Relaxed structures: TlIn5S6

In TlIn5S6, one In atom in 20 (site 4 of 5) was replaced by Zn or Cd. All runs used one cell of 48 atoms, in which the atoms and the lattice relaxed.

Zn substituting for In (site 4 of 5) in TlIn5S6 (P21/m), 1 in 20, relaxed in r2SCAN:
48
Lattice="0 -7.8733 0 8.8156 0 0.0204 -1.4971 3.9366 17.5327" pbc="T T T"
In 1.697 -0.984 0.122
In 1.743 -4.921 0.163
S 0.682 -6.894 1.348
S 0.682 -2.948 1.348
In 5.181 -6.878 2.062
In 5.181 -2.964 2.062
S 3.643 -4.921 2.285
S 3.679 -0.984 2.326
Tl 0.691 -4.921 3.846
Tl 0.744 -0.984 3.844
S 6.611 -6.814 4.217
S 6.611 -3.027 4.217
Zn 6.203 -4.921 5.525
In 6.019 -0.984 5.553
S 2.215 -2.984 5.774
S 2.215 1.016 5.774
In 3.755 -4.921 6.717
In 3.534 -0.984 6.706
S 7.908 -4.921 7.197
S 7.962 -0.984 7.21
In 0.742 -2.992 7.929
In 0.742 1.024 7.929
S 5.144 -2.958 8.627
S 5.144 0.99 8.627
S 2.264 -4.921 8.829
S 2.214 -0.984 8.842
In 6.66 -4.921 9.526
In 6.673 -0.984 9.527
S -0.553 -2.957 10.258
S -0.553 0.988 10.258
In 3.785 -2.959 10.769
In 3.785 0.991 10.769
S 5.206 -4.921 11.681
S 5.206 -0.984 11.663
In 1.333 -2.953 12.021
In 1.333 0.984 12.021
S 0.553 -0.984 13.416
S 0.555 2.952 13.419
Tl 6.487 -2.949 13.804
Tl 6.487 0.98 13.804
S 3.555 -2.952 15.259
S 3.555 0.983 15.259
In 2.046 -0.984 15.558
In 2.053 2.952 15.56
S 6.567 -0.984 16.29
S 6.559 2.952 16.287
In 5.573 -2.947 17.524
In 5.573 0.979 17.524

Zn substituting for In (site 4 of 5) in TlIn5S6 (P21/m), 1 in 20, relaxed in PBEsol:
48
Lattice="0 -7.8132 0 8.717 0 -0.0087 -1.5378 3.9066 17.2624" pbc="T T T"
In 1.712 -4.883 0.192
In 1.703 -0.977 0.183
S 0.623 -6.841 1.358
S 0.623 -2.926 1.358
In 5.098 -6.822 1.999
In 5.098 -2.945 1.999
S 3.555 -4.883 2.296
S 3.595 -0.977 2.336
Tl 0.668 -4.883 3.793
Tl 0.703 -0.977 3.807
S 6.585 -6.76 4.091
S 6.585 -3.007 4.091
Zn 6.122 -4.883 5.384
In 5.939 -0.977 5.405
S 2.167 -2.957 5.659
S 2.167 1.004 5.659
In 3.719 -4.883 6.58
In 3.494 -0.977 6.61
S 7.804 -4.883 7.046
S 7.871 -0.977 7.06
In 0.715 -2.972 7.806
In 0.715 1.019 7.806
S 5.058 -2.93 8.428
S 5.058 0.977 8.428
S 2.251 -4.883 8.714
S 2.186 -0.977 8.751
In 6.556 -4.883 9.358
In 6.575 -0.977 9.359
S -0.575 -2.937 10.114
S -0.575 0.983 10.114
In 3.689 -2.935 10.559
In 3.689 0.982 10.559
S 5.107 -4.883 11.497
S 5.109 -0.977 11.482
In 1.292 -2.932 11.88
In 1.292 0.978 11.88
S 0.453 -0.977 13.245
S 0.454 2.93 13.253
Tl 6.386 -2.928 13.537
Tl 6.386 0.974 13.537
S 3.492 -2.929 14.969
S 3.492 0.975 14.969
In 1.976 -0.977 15.338
In 1.984 2.93 15.342
S 6.458 -0.977 15.973
S 6.457 2.93 15.968
In 5.394 -2.929 17.16
In 5.394 0.976 17.16

Zn substituting for In (site 4 of 5) in TlIn5S6 (P21/m), 1 in 20, relaxed in HSE06:
48
Lattice="0 -7.8775 0 8.8363 0 0.0504 -1.4414 3.9388 17.6883" pbc="T T T"
In 1.654 -0.985 0.019
In 7.172 -6.881 0.135
In 1.734 -4.923 0.093
In 7.172 -2.966 0.135
S 0.745 -6.901 1.332
S 0.745 -2.946 1.332
In 5.21 -6.882 2.133
In 5.21 -2.965 2.133
S 3.682 -4.923 2.26
S 3.723 -0.985 2.312
Tl 0.814 -4.923 3.864
Tl 0.897 -0.985 3.861
S 6.623 -6.831 4.301
S 6.623 -3.016 4.301
Zn 6.285 -4.923 5.611
In 6.072 -0.985 5.656
S 2.255 -2.992 5.861
S 2.255 1.023 5.861
In 3.772 -4.923 6.843
In 3.568 -0.985 6.792
S 7.957 -4.923 7.319
S 7.997 -0.985 7.324
In 0.771 -2.992 8.009
In 0.771 1.023 8.009
S 5.177 -2.968 8.751
S 5.177 0.999 8.751
S 2.271 -4.923 8.912
S 2.23 -0.985 8.899
In 6.699 -4.923 9.635
In 6.709 -0.985 9.624
S -0.529 -2.955 10.32
S -0.529 0.986 10.32
In 3.828 -2.962 10.893
In 3.828 0.993 10.893
S 5.25 -4.923 11.786
S 5.253 -0.985 11.755
In 1.342 -2.952 12.091
In 1.342 0.983 12.091
S 0.599 -0.985 13.498
S 0.603 2.954 13.494
Tl 6.426 -2.947 14.002
Tl 6.426 0.978 14.002
S 3.579 -2.954 15.418
S 3.579 0.984 15.418
In 2.089 -0.985 15.64
In 2.094 2.954 15.638
S 6.618 -0.985 16.513
S 6.593 2.954 16.51

Cd substituting for In (site 4 of 5) in TlIn5S6 (P21/m), 1 in 20, spin-polarized, relaxed in r2SCAN:
48
Lattice="0 -7.8902 0 8.8262 0 0.0026 -1.534 3.9451 17.6726" pbc="T T T"
In 1.737 -4.931 0.128
In 1.72 -0.986 0.099
S 0.694 -6.909 1.318
S 0.694 -2.953 1.318
In 5.212 -6.912 1.996
In 5.212 -2.951 1.996
S 3.703 -4.931 2.278
S 3.686 -0.986 2.262
Tl 0.784 -4.931 3.832
Tl 0.764 -0.986 3.824
S 6.696 -6.95 4.107
S 6.696 -2.913 4.107
Cd 6.116 -4.931 5.501
In 5.99 -0.986 5.539
S 2.194 -3.002 5.916
S 2.194 1.029 5.916
In 3.546 -0.986 6.792
In 3.62 -4.931 6.959
S 7.938 -4.931 7.342
S 7.918 -0.986 7.279
In 0.697 -2.973 8.055
In 0.697 1 8.055
S 5.109 -2.998 8.693
S 5.109 1.025 8.693
S 2.207 -0.986 8.936
S 2.186 -4.931 9.034
In 6.658 -4.931 9.639
In 6.641 -0.986 9.586
S -0.595 -2.94 10.379
S -0.595 0.967 10.379
In 3.749 -2.971 10.851
In 3.749 0.999 10.851
S 5.175 -0.986 11.707
S 5.173 -4.931 11.767
In 1.311 -2.948 12.142
In 1.311 0.975 12.142
S 0.522 -0.986 13.541
S 0.526 2.959 13.516
Tl 6.469 -2.953 13.884
Tl 6.469 0.98 13.884
S 3.525 -2.958 15.344
S 3.525 0.986 15.344
In 2.027 -0.986 15.676
In 2.024 2.959 15.661
S 6.558 -0.986 16.374
S 6.551 2.959 16.364
In 5.56 -2.958 17.597
In 5.56 0.985 17.597

Cd substituting for In (site 4 of 5) in TlIn5S6 (P21/m), 1 in 20, spin-polarized, relaxed in PBEsol:
48
Lattice="0 -7.8283 0 8.7309 0 -0.0345 -1.5916 3.9142 17.3713" pbc="T T T"
In 1.771 -4.893 0.186
In 1.753 -0.979 0.165
S 0.661 -6.852 1.326
S 0.661 -2.933 1.326
In 5.155 -6.857 1.925
In 5.155 -2.928 1.925
S 3.641 -4.893 2.283
S 3.628 -0.979 2.275
Tl 0.703 -4.893 3.782
Tl 0.698 -0.979 3.781
S 6.667 -6.884 3.989
S 6.667 -2.902 3.989
Cd 5.962 -4.893 5.353
In 5.898 -0.979 5.383
S 2.098 -2.952 5.762
S 2.098 0.995 5.762
In 3.554 -4.893 6.735
In 3.479 -0.979 6.677
S 7.803 -0.979 7.113
S 7.809 -4.893 7.152
In 0.646 -2.954 7.911
In 0.646 0.997 7.911
S 5.006 -2.946 8.491
S 5.006 0.989 8.491
S 2.154 -0.979 8.824
S 2.166 -4.893 8.86
In 6.531 -4.893 9.427
In 6.521 -0.979 9.41
S -0.636 -2.925 10.22
S -0.636 0.968 10.22
In 3.648 -2.944 10.632
In 3.648 0.987 10.632
S 5.068 -0.979 11.54
S 5.072 -4.893 11.56
In 1.255 -2.93 11.968
In 1.255 0.973 11.968
S 0.42 -0.979 13.342
S 0.42 2.936 13.328
Tl 6.369 -2.931 13.586
Tl 6.369 0.974 13.586
S 3.467 -2.935 15.02
S 3.467 0.978 15.02
In 1.962 -0.979 15.42
In 1.961 2.936 15.412
S 6.463 -0.979 16.02
S 6.457 2.936 16.013
In 5.39 -2.934 17.193
In 5.39 0.977 17.193

Cd substituting for In (site 4 of 5) in TlIn5S6 (P21/m), 1 in 20, spin-polarized, relaxed in HSE06:
48
Lattice="0 -7.8965 0 8.8423 0 0.025 -1.4921 3.9483 17.8523" pbc="T T T"
In 1.691 -4.935 0.009
In 1.721 -0.987 0.018
In 7.192 -6.917 0.053
In 7.192 -2.954 0.053
S 0.761 -6.917 1.291
S 0.761 -2.954 1.291
In 5.247 -6.922 2.063
In 5.247 -2.948 2.063
S 3.756 -4.935 2.238
S 3.724 -0.987 2.233
Tl 0.989 -4.935 3.816
Tl 0.865 -0.987 3.833
S 6.697 -2.898 4.195
S 6.697 0.924 4.195
Cd 6.232 -4.935 5.58
In 6.019 -0.987 5.655
S 2.217 -3.01 6.023
S 2.217 1.036 6.023
In 3.561 -0.987 6.888
In 3.623 -4.935 7.084
S 7.93 -0.987 7.407
S 7.957 -4.935 7.482
In 0.71 -2.973 8.152
In 0.71 0.999 8.152
S 5.12 -3.008 8.839
S 5.12 1.034 8.839
S 2.209 -0.987 9.008
S 2.177 -4.935 9.127
In 6.654 -0.987 9.699
In 6.673 -4.935 9.766
S -0.587 -2.941 10.46
S -0.587 0.966 10.46
In 3.779 -2.973 10.992
In 3.779 0.999 10.992
S 5.206 -0.987 11.822
S 5.201 -4.935 11.894
In 1.305 -2.95 12.224
In 1.305 0.976 12.224
S 0.562 -0.987 13.635
S 0.568 2.961 13.612
Tl 6.401 -2.956 14.094
Tl 6.401 0.982 14.094
S 3.544 -2.959 15.522
S 3.544 0.985 15.522
In 2.062 -0.987 15.772
In 2.061 2.961 15.756
S 6.585 -0.987 16.611
S 6.589 2.961 16.594
